Relaxed structures: U3ReO12

In U3ReO12, every U atom was replaced by Mo or W. Each began in the structure of U3ReO12, and the atoms and the lattice relaxed within its symmetry.

U3ReO12 (Im-3m), spin-polarized, unstable to distortion according to a learned potential, relaxed in PBEsol+U (our DFT code):
{"group": "Im-3m", "cell": {"a": 8.12}, "sites": [["O", "12d", 0, 0.25, 0.5], ["O", "12e", 0, 0, 0.2335], ["Re", "2a", 0, 0, 0], ["U", "6b", 0, 0, 0.5]]}

ReMo3O12 (Im-3m), unstable to distortion according to a learned potential, relaxed in PBEsol+U (our DFT code):
{"group": "Im-3m", "cell": {"a": 7.554}, "sites": [["Mo", "6b", 0, 0, 0.5], ["O", "12d", 0, 0.25, 0.5], ["O", "12e", 0, 0, 0.2465], ["Re", "2a", 0, 0, 0]]}

ReMo3O12 (Im-3m), unstable to distortion according to a learned potential, relaxed in r2SCAN (VASP):
{"group": "Im-3m", "cell": {"a": 7.571}, "sites": [["Mo", "6b", 0, 0, 0.5], ["O", "12d", 0, 0.25, 0.5], ["O", "12e", 0, 0, 0.247], ["Re", "2a", 0, 0, 0]]}

ReW3O12 (Im-3m), relaxed in PBEsol (VASP):
{"group": "Im-3m", "cell": {"a": 7.596}, "sites": [["O", "12d", 0, 0.25, 0.5], ["O", "12e", 0, 0, 0.2474], ["Re", "2a", 0, 0, 0], ["W", "6b", 0, 0, 0.5]]}

ReW3O12 (Im-3m), relaxed in PBEsol+U (our DFT code):
{"group": "Im-3m", "cell": {"a": 7.572}, "sites": [["O", "12d", 0, 0.25, 0.5], ["O", "12e", 0, 0, 0.2467], ["Re", "2a", 0, 0, 0], ["W", "6b", 0, 0, 0.5]]}

ReW3O12 (Im-3m), relaxed in r2SCAN (VASP):
{"group": "Im-3m", "cell": {"a": 7.594}, "sites": [["O", "12d", 0, 0.25, 0.5], ["O", "12e", 0, 0, 0.2471], ["Re", "2a", 0, 0, 0], ["W", "6b", 0, 0, 0.5]]}

ReW3O12 (Im-3m), held on the lattice of U3ReO12, relaxed in PBEsol (VASP):
{"group": "Im-3m", "cell": {"a": 8.106}, "sites": [["O", "12d", 0, 0.25, 0.5], ["O", "12e", 0, 0, 0.246], ["Re", "2a", 0, 0, 0], ["W", "6b", 0, 0, 0.5]]}

ReW3O12 (Im-3m), held on the lattice of U3ReO12, relaxed in PBEsol+U (our DFT code):
{"group": "Im-3m", "cell": {"a": 8.12}, "sites": [["O", "12d", 0, 0.25, 0.5], ["O", "12e", 0, 0, 0.2449], ["Re", "2a", 0, 0, 0], ["W", "6b", 0, 0, 0.5]]}

ReW3O12 (Im-3m), held on the lattice of U3ReO12, relaxed in r2SCAN (VASP):
{"group": "Im-3m", "cell": {"a": 8.141}, "sites": [["O", "12d", 0, 0.25, 0.5], ["O", "12e", 0, 0, 0.2459], ["Re", "2a", 0, 0, 0], ["W", "6b", 0, 0, 0.5]]}
